Relaxed structures: CrMn2Ni

Biaxial strain was applied to CrMn2Ni in the (001) plane. Positive strain is tensile. The atoms and the rest of the lattice relaxed, so that the only stress is the imposed one.

CrMn2Ni (Fm-3m), spin-polarized, relaxed in optPBE-vdW (VASP) (doubtful):
{"group": "Fm-3m", "cell": {"a": 5.758}, "sites": [["Cr", "4a", 0, 0, 0], ["Mn", "8c", 0.25, 0.25, 0.25], ["Ni", "4b", 0, 0, 0.5]]}

CrMn2Ni (Fm-3m), spin-polarized, relaxed in LDA (VASP) (doubtful):
{"group": "Fm-3m", "cell": {"a": 5.542}, "sites": [["Cr", "4a", 0, 0, 0], ["Mn", "8c", 0.25, 0.25, 0.25], ["Ni", "4b", 0, 0, 0.5]]}

CrMn2Ni (Fm-3m), +1.2% biaxial strain in the (001) plane, spin-polarized, relaxed in PBEsol (our DFT code) (doubtful):
{"group": "I4/mmm", "cell": {"a": 4.04, "c": 5.55}, "sites": [["Cr", "2a", 0, 0, 0], ["Mn", "4d", 0, 0.5, 0.25], ["Ni", "2b", 0, 0, 0.5]]}

CrMn2Ni (Fm-3m), +1.2% biaxial strain in the (001) plane, spin-polarized, relaxed in optPBE-vdW (VASP) (doubtful):
{"group": "I4/mmm", "cell": {"a": 4.12, "c": 5.65}, "sites": [["Cr", "2a", 0, 0, 0], ["Mn", "4d", 0, 0.5, 0.25], ["Ni", "2b", 0, 0, 0.5]]}

CrMn2Ni (Fm-3m), +1.2% biaxial strain in the (001) plane, spin-polarized, relaxed in LDA (VASP) (doubtful):
{"group": "I4/mmm", "cell": {"a": 3.965, "c": 5.444}, "sites": [["Cr", "2a", 0, 0, 0], ["Mn", "4d", 0, 0.5, 0.25], ["Ni", "2b", 0, 0, 0.5]]}

CrMn2Ni (Fm-3m), +1.2% biaxial strain in the (001) plane, spin-polarized, relaxed in r2SCAN (our DFT code) (doubtful):
{"group": "I4/mmm", "cell": {"a": 4.244, "c": 6.169}, "sites": [["Cr", "2a", 0, 0, 0], ["Mn", "4d", 0, 0.5, 0.25], ["Ni", "2b", 0, 0, 0.5]]}

CrMn2Ni (Fm-3m), +2.4% biaxial strain in the (001) plane, spin-polarized, relaxed in PBEsol (our DFT code) (doubtful):
{"group": "I4/mmm", "cell": {"a": 4.088, "c": 5.482}, "sites": [["Cr", "2a", 0, 0, 0], ["Mn", "4d", 0, 0.5, 0.25], ["Ni", "2b", 0, 0, 0.5]]}

CrMn2Ni (Fm-3m), +2.4% biaxial strain in the (001) plane, spin-polarized, relaxed in optPBE-vdW (VASP) (doubtful):
{"group": "I4/mmm", "cell": {"a": 4.169, "c": 5.578}, "sites": [["Cr", "2a", 0, 0, 0], ["Mn", "4d", 0, 0.5, 0.25], ["Ni", "2b", 0, 0, 0.5]]}

CrMn2Ni (Fm-3m), +2.4% biaxial strain in the (001) plane, spin-polarized, relaxed in LDA (VASP) (doubtful):
{"group": "I4/mmm", "cell": {"a": 4.012, "c": 5.358}, "sites": [["Cr", "2a", 0, 0, 0], ["Mn", "4d", 0, 0.5, 0.25], ["Ni", "2b", 0, 0, 0.5]]}

CrMn2Ni (Fm-3m), +3.6% biaxial strain in the (001) plane, spin-polarized, relaxed in PBEsol (our DFT code) (doubtful):
{"group": "I4/mmm", "cell": {"a": 4.136, "c": 5.427}, "sites": [["Cr", "2a", 0, 0, 0], ["Mn", "4d", 0, 0.5, 0.25], ["Ni", "2b", 0, 0, 0.5]]}

CrMn2Ni (Fm-3m), +3.6% biaxial strain in the (001) plane, spin-polarized, relaxed in optPBE-vdW (VASP) (doubtful):
{"group": "I4/mmm", "cell": {"a": 4.218, "c": 5.527}, "sites": [["Cr", "2a", 0, 0, 0], ["Mn", "4d", 0, 0.5, 0.25], ["Ni", "2b", 0, 0, 0.5]]}

CrMn2Ni (Fm-3m), +3.6% biaxial strain in the (001) plane, spin-polarized, relaxed in LDA (VASP) (doubtful):
{"group": "I4/mmm", "cell": {"a": 4.059, "c": 5.258}, "sites": [["Cr", "2a", 0, 0, 0], ["Mn", "4d", 0, 0.5, 0.25], ["Ni", "2b", 0, 0, 0.5]]}

CrMn2Ni (Fm-3m), +3.6% biaxial strain in the (001) plane, spin-polarized, relaxed in r2SCAN (our DFT code) (doubtful):
{"group": "I4/mmm", "cell": {"a": 4.345, "c": 5.983}, "sites": [["Cr", "2a", 0, 0, 0], ["Mn", "4d", 0, 0.5, 0.25], ["Ni", "2b", 0, 0, 0.5]]}

CrMn2Ni (Fm-3m), +3.6% biaxial strain in the (001) plane, other dimensions held, spin-polarized, relaxed in PBEsol (our DFT code) (doubtful):
{"group": "I4/mmm", "cell": {"a": 4.136, "c": 5.645}, "sites": [["Cr", "2a", 0, 0, 0], ["Mn", "4d", 0, 0.5, 0.25], ["Ni", "2b", 0, 0, 0.5]]}

CrMn2Ni (Fm-3m), +3.6% biaxial strain in the (001) plane, other dimensions held, spin-polarized, relaxed in optPBE-vdW (VASP) (doubtful):
{"group": "I4/mmm", "cell": {"a": 4.218, "c": 5.758}, "sites": [["Cr", "2a", 0, 0, 0], ["Mn", "4d", 0, 0.5, 0.25], ["Ni", "2b", 0, 0, 0.5]]}

CrMn2Ni (Fm-3m), +3.6% biaxial strain in the (001) plane, other dimensions held, spin-polarized, relaxed in LDA (VASP) (doubtful):
{"group": "I4/mmm", "cell": {"a": 4.059, "c": 5.542}, "sites": [["Cr", "2a", 0, 0, 0], ["Mn", "4d", 0, 0.5, 0.25], ["Ni", "2b", 0, 0, 0.5]]}

CrMn2Ni (Fm-3m), +3.6% biaxial strain in the (001) plane, other dimensions held, spin-polarized, relaxed in r2SCAN (our DFT code) (doubtful):
{"group": "I4/mmm", "cell": {"a": 4.345, "c": 5.931}, "sites": [["Cr", "2a", 0, 0, 0], ["Mn", "4d", 0, 0.5, 0.25], ["Ni", "2b", 0, 0, 0.5]]}
